GaPSiS (P3m1)

The starting structure is a calculated one from the Alexandria database (agm005211671).

Method
r2SCAN+D3(BJ): meta-GGA DFT (VASP), gave the structure
HSE06+D3(BJ): hybrid DFT (VASP), at the r2SCAN+D3(BJ) geometry

Computing times, on virtual CPUs of a shared Intel Xeon server
Method | k-points | One run
r2SCAN+D3(BJ) (VASP) | 9×9×4 | 45 s on 1 CPU
MGGAC (VASP) | 9×9×4 | 46 s on 1 CPU
r2SCAN+rVV10 (VASP) | 9×9×4 | 1.8 min on 1 CPU
HSEsol (VASP) | 5×5×2 | 1.8 min on 1 CPU
HSE06+D3(BJ) (VASP) | 5×5×2 | 1.9 min on 1 CPU
One run is the wall time to compute the 4-atom cell from scratch, at fixed geometry with those k-points, plus any analysis of its bands, orbitals and charges, which differs between methods.

The formation energy's elemental references include orthorhombic P and the S8 molecule. A mobility here is the drift mobility that phonons alone allow, with no impurities, defects or alloy disorder; a Hall mobility can be 0.6 to 2 times that. It is from the Boltzmann equation at the r2SCAN+D3(BJ) geometry, with bands fitted to a separate HSE06 run and spin–orbit coupling added. The phonons and couplings are PBEsol's, as the program for them takes no meta-GGA. The phonons are adjusted to match the speeds of sound and zone-centre vibrations of r2SCAN+D3(BJ) (VASP), and PBEsol's permittivity is lowered by a rule tuned to measured ones. In tests with r2SCAN the mobility was 0.7 to 1.2 times the highest measured one for the purest crystals (Si, Ge, GaAs and InP). Across 33 crystals this ratio was typically 1.3, as it was with PBEsol, and between 0.8 and 5 in four cases out of five. A change of under about 10% can be numerical. For electrons, two kinds of valley lie so close in energy that HSE06's usual error could change the mobility greatly.

Properties
Band gap (eV): r2SCAN+D3(BJ) gives 1.21, HSE06+D3(BJ) gives 1.68
Formation energy (eV/atom): r2SCAN+D3(BJ) gives −0.478
Volume per atom (Å³): r2SCAN+D3(BJ) gives 21.03
Electron mobility at 300 K (mean over directions), in cm²/(V s): r2SCAN+D3(BJ) gives 70.3

In r2SCAN+D3(BJ) the gap is indirect; the valence edge is mainly S p and P p. PBEsol+D3(BJ) in the program GPAW disagrees on the band gap, giving 0.23 eV.

Stability
At 0 K, r2SCAN+D3(BJ) finds no imaginary vibration at the zone centre.

Structure
The crystal is trigonal (P3m1). Its primitive cell in POSCAR format:
GaPSiS
1.0
3.5494 0 0
-1.7747 3.0738 0
0 0 7.7116
Si P S Ga
1 1 1 1
Direct
0 0 0.2931
0.3333 0.6667 0.42
0.6667 0.3333 0.8445
0 0 0.9836